Relaxed structures: Ca3GeN3

In Ca3GeN3, one N atom in 12 was replaced by C or P. All runs used one cell of 28 atoms, in which the atoms and the lattice relaxed.

C substituting for N in Ca3GeN3 (R-3), 1 in 12, spin-polarized, relaxed in r2SCAN:
28
Lattice="-4.6137 -2.6681 6.1769 0.0121 -5.3178 -6.1602 4.6211 -2.6863 6.1746" pbc="T T T"
Ge 0.008 -5.311 -2.765
Ge 0.029 -5.335 -0.224
N 1.827 -5.755 0.241
C -0.569 -3.579 0.221
N -1.164 -6.739 0.268
Ca 0.861 -7.596 1.48
Ca -2.367 -4.955 1.468
Ca 1.571 -3.472 1.491
Ca -2.241 -8.381 1.628
Ca 3.779 -5.779 1.614
Ca -1.523 -1.835 1.634
N -3.423 -6.635 2.838
N 2.859 -7.656 2.862
N 0.589 -1.705 2.881
N 3.428 -4.038 3.315
N -0.577 -8.948 3.357
N -2.848 -2.986 3.369
Ca 1.523 -8.814 4.582
Ca -3.762 -4.88 4.568
Ca 2.278 -2.297 4.578
Ca -1.5 -7.188 4.719
Ca 2.318 -5.695 4.674
Ca -0.844 -3.12 4.699
N 0.58 -7.061 5.924
N -1.759 -5.004 5.916
N 1.178 -3.968 5.902
Ge 0.013 -5.341 6.507
Ge 0.008 -5.338 8.931

C substituting for N in Ca3GeN3 (R-3), 1 in 12, spin-polarized, relaxed in PBEsol (doubtful):
28
Lattice="-4.5872 -2.6483 6.1389 0.0117 -5.2877 -6.1264 4.5972 -2.6676 6.138" pbc="T T T"
Ge 0.007 -5.284 -2.752
Ge 0.032 -5.297 -0.225
N 1.831 -5.718 0.235
C -0.561 -3.54 0.217
N -1.165 -6.702 0.257
Ca 0.852 -7.541 1.472
Ca -2.34 -4.917 1.466
Ca 1.562 -3.463 1.486
Ca -2.233 -8.33 1.608
Ca 3.768 -5.746 1.601
Ca -1.518 -1.814 1.614
N 2.832 -7.609 2.846
N -3.394 -6.587 2.816
N 0.575 -1.717 2.866
N -0.58 -8.878 3.335
N 3.403 -4.023 3.297
N -2.823 -2.965 3.352
Ca -3.747 -4.845 4.544
Ca 1.514 -8.767 4.56
Ca 2.302 -5.659 4.644
Ca 2.27 -2.279 4.552
Ca -1.483 -7.131 4.681
Ca -0.835 -3.106 4.658
N 0.587 -7.026 5.888
N -1.758 -4.97 5.874
N 1.181 -3.928 5.867
Ge 0.015 -5.305 6.465
Ge 0.009 -5.3 8.879

P substituting for N in Ca3GeN3 (R-3), 1 in 12, relaxed in r2SCAN:
28
Lattice="-4.6586 -2.6495 6.3135 0.0657 -5.4311 -6.3213 4.6285 -2.7081 6.2663" pbc="T T T"
Ge 0.086 -5.447 -2.806
Ge 0.139 -5.629 -0.388
P -0.574 -3.54 0.159
N -1.131 -6.87 0.279
N 1.89 -5.902 0.26
Ca -2.399 -5.11 1.444
Ca 0.889 -7.746 1.458
Ca 1.734 -3.476 1.511
Ca -2.258 -8.456 1.679
Ca 3.799 -5.932 1.656
Ca -1.575 -1.756 1.843
N 2.904 -7.774 2.919
N -3.43 -6.704 2.879
N 0.626 -1.703 2.869
N 3.441 -4.062 3.295
N -0.567 -9.045 3.38
N -2.897 -2.915 3.49
Ca -3.723 -4.859 4.535
Ca 1.528 -8.876 4.628
Ca 2.159 -5.658 4.587
Ca 2.288 -2.326 4.623
Ca -1.512 -7.279 4.835
Ca -0.888 -3.13 4.836
N 0.576 -7.112 6.015
N -1.75 -5.066 5.978
N 1.146 -3.976 5.966
Ge 0.018 -5.376 6.606
Ge -0.018 -5.315 9.084

P substituting for N in Ca3GeN3 (R-3), 1 in 12, relaxed in PBEsol:
28
Lattice="-4.6303 -2.6392 6.2824 0.0653 -5.3922 -6.2826 4.598 -2.696 6.2343" pbc="T T T"
Ge 0.085 -5.41 -2.787
Ge 0.138 -5.596 -0.377
P -0.582 -3.504 0.145
N -1.133 -6.838 0.29
N 1.889 -5.864 0.274
Ca -2.372 -5.08 1.443
Ca 0.88 -7.691 1.463
Ca 1.71 -3.467 1.504
Ca 3.781 -5.9 1.65
Ca -2.251 -8.41 1.675
Ca -1.565 -1.743 1.835
N 0.624 -1.71 2.845
N 2.87 -7.725 2.908
N -3.401 -6.657 2.865
N 3.412 -4.049 3.282
N -0.571 -8.98 3.377
N -2.864 -2.9 3.478
Ca -3.702 -4.829 4.514
Ca 1.516 -8.828 4.616
Ca 2.132 -5.627 4.553
Ca 2.278 -2.316 4.602
Ca -1.501 -7.235 4.816
Ca -0.881 -3.121 4.814
N 1.146 -3.945 5.936
N 0.577 -7.085 5.987
N -1.754 -5.04 5.951
Ge 0.019 -5.349 6.577
Ge -0.019 -5.288 9.041
